Relaxed structures: CdZnTe2

Biaxial strain was applied to CdZnTe2 in the (0001) plane. Positive strain is tensile. Indices refer to the conventional cell of the ordered crystal (R3m). On the cubic axes of the simpler crystal in which Zn and Cd aren't told apart, (0001) is of the type {111}. The atoms and the rest of the lattice relaxed, so that the only stress is the imposed one.

CdZnTe2 (R3m), relaxed in vdW-DF-cx+U (VASP):
{"group": "R3m", "cell": {"a": 4.437, "c": 21.896}, "sites": [["Cd", "3a", 0, 0, 0.7481], ["Te", "3a", 0, 0, 0.1313], ["Te", "3a", 0, 0, 0.6198], ["Zn", "3a", 0, 0, 0.2509]]}

CdZnTe2 (R3m), relaxed in optB88-vdW (SIESTA):
{"group": "R3m", "cell": {"a": 4.529, "c": 22.319}, "sites": [["Cd", "3a", 0, 0, 0.7485], ["Te", "3a", 0, 0, 0.1301], ["Te", "3a", 0, 0, 0.6206], ["Zn", "3a", 0, 0, 0.2508]]}

CdZnTe2 (R3m), -1% biaxial strain in the (0001) plane, relaxed in PBEsol (GPAW):
{"group": "R3m", "cell": {"a": 4.377, "c": 21.957}, "sites": [["Cd", "3a", 0, 0, 0.7477], ["Te", "3a", 0, 0, 0.131], ["Te", "3a", 0, 0, 0.6209], ["Zn", "3a", 0, 0, 0.2503]]}

CdZnTe2 (R3m), -1% biaxial strain in the (0001) plane, relaxed in vdW-DF-cx+U (VASP):
{"group": "R3m", "cell": {"a": 4.392, "c": 22.062}, "sites": [["Cd", "3a", 0, 0, 0.7473], ["Te", "3a", 0, 0, 0.1319], ["Te", "3a", 0, 0, 0.6203], ["Zn", "3a", 0, 0, 0.2505]]}

CdZnTe2 (R3m), -1% biaxial strain in the (0001) plane, relaxed in optB88-vdW (SIESTA):
{"group": "R3m", "cell": {"a": 4.483, "c": 22.498}, "sites": [["Cd", "3a", 0, 0, 0.7478], ["Te", "3a", 0, 0, 0.1307], ["Te", "3a", 0, 0, 0.6212], ["Zn", "3a", 0, 0, 0.2504]]}

CdZnTe2 (R3m), -2% biaxial strain in the (0001) plane, relaxed in PBEsol (GPAW):
{"group": "R3m", "cell": {"a": 4.333, "c": 22.117}, "sites": [["Cd", "3a", 0, 0, 0.747], ["Te", "3a", 0, 0, 0.1317], ["Te", "3a", 0, 0, 0.6214], ["Zn", "3a", 0, 0, 0.2499]]}

CdZnTe2 (R3m), -2% biaxial strain in the (0001) plane, relaxed in vdW-DF-cx+U (VASP):
{"group": "R3m", "cell": {"a": 4.348, "c": 22.229}, "sites": [["Cd", "3a", 0, 0, 0.7466], ["Te", "3a", 0, 0, 0.1326], ["Te", "3a", 0, 0, 0.6208], ["Zn", "3a", 0, 0, 0.25]]}

CdZnTe2 (R3m), -2% biaxial strain in the (0001) plane, relaxed in optB88-vdW (SIESTA):
{"group": "R3m", "cell": {"a": 4.438, "c": 22.678}, "sites": [["Cd", "3a", 0, 0, 0.253], ["Te", "3a", 0, 0, 0.3783], ["Te", "3a", 0, 0, 0.8687], ["Zn", "3a", 0, 0, 0.75]]}

CdZnTe2 (R3m), -3% biaxial strain in the (0001) plane, relaxed in PBEsol (GPAW):
{"group": "R3m", "cell": {"a": 4.289, "c": 22.283}, "sites": [["Cd", "3a", 0, 0, 0.2536], ["Te", "3a", 0, 0, 0.3781], ["Te", "3a", 0, 0, 0.8677], ["Zn", "3a", 0, 0, 0.7505]]}

CdZnTe2 (R3m), -3% biaxial strain in the (0001) plane, relaxed in vdW-DF-cx+U (VASP):
{"group": "R3m", "cell": {"a": 4.304, "c": 22.396}, "sites": [["Cd", "3a", 0, 0, 0.7459], ["Te", "3a", 0, 0, 0.1332], ["Te", "3a", 0, 0, 0.6212], ["Zn", "3a", 0, 0, 0.2496]]}

CdZnTe2 (R3m), -3% biaxial strain in the (0001) plane, relaxed in r2SCAN (GPAW):
{"group": "R3m", "cell": {"a": 4.324, "c": 22.467}, "sites": [["Cd", "3a", 0, 0, 0.2536], ["Te", "3a", 0, 0, 0.3783], ["Te", "3a", 0, 0, 0.8675], ["Zn", "3a", 0, 0, 0.7506]]}

CdZnTe2 (R3m), -3% biaxial strain in the (0001) plane, relaxed in optB88-vdW (SIESTA):
{"group": "R3m", "cell": {"a": 4.393, "c": 22.85}, "sites": [["Cd", "3a", 0, 0, 0.2536], ["Te", "3a", 0, 0, 0.3778], ["Te", "3a", 0, 0, 0.868], ["Zn", "3a", 0, 0, 0.7505]]}

CdZnTe2 (R3m), -3% biaxial strain in the (0001) plane, other dimensions held, relaxed in PBEsol (GPAW):
{"group": "R3m", "cell": {"a": 4.289, "c": 21.799}, "sites": [["Cd", "3a", 0, 0, 0.2532], ["Te", "3a", 0, 0, 0.3788], ["Te", "3a", 0, 0, 0.8682], ["Zn", "3a", 0, 0, 0.7498]]}

CdZnTe2 (R3m), -3% biaxial strain in the (0001) plane, other dimensions held, relaxed in vdW-DF-cx+U (VASP):
{"group": "R3m", "cell": {"a": 4.304, "c": 21.895}, "sites": [["Cd", "3a", 0, 0, 0.7464], ["Te", "3a", 0, 0, 0.1327], ["Te", "3a", 0, 0, 0.6204], ["Zn", "3a", 0, 0, 0.2504]]}

CdZnTe2 (R3m), -3% biaxial strain in the (0001) plane, other dimensions held, relaxed in optB88-vdW (SIESTA):
{"group": "R3m", "cell": {"a": 4.393, "c": 22.323}, "sites": [["Cd", "3a", 0, 0, 0.2531], ["Te", "3a", 0, 0, 0.3786], ["Te", "3a", 0, 0, 0.8686], ["Zn", "3a", 0, 0, 0.7497]]}
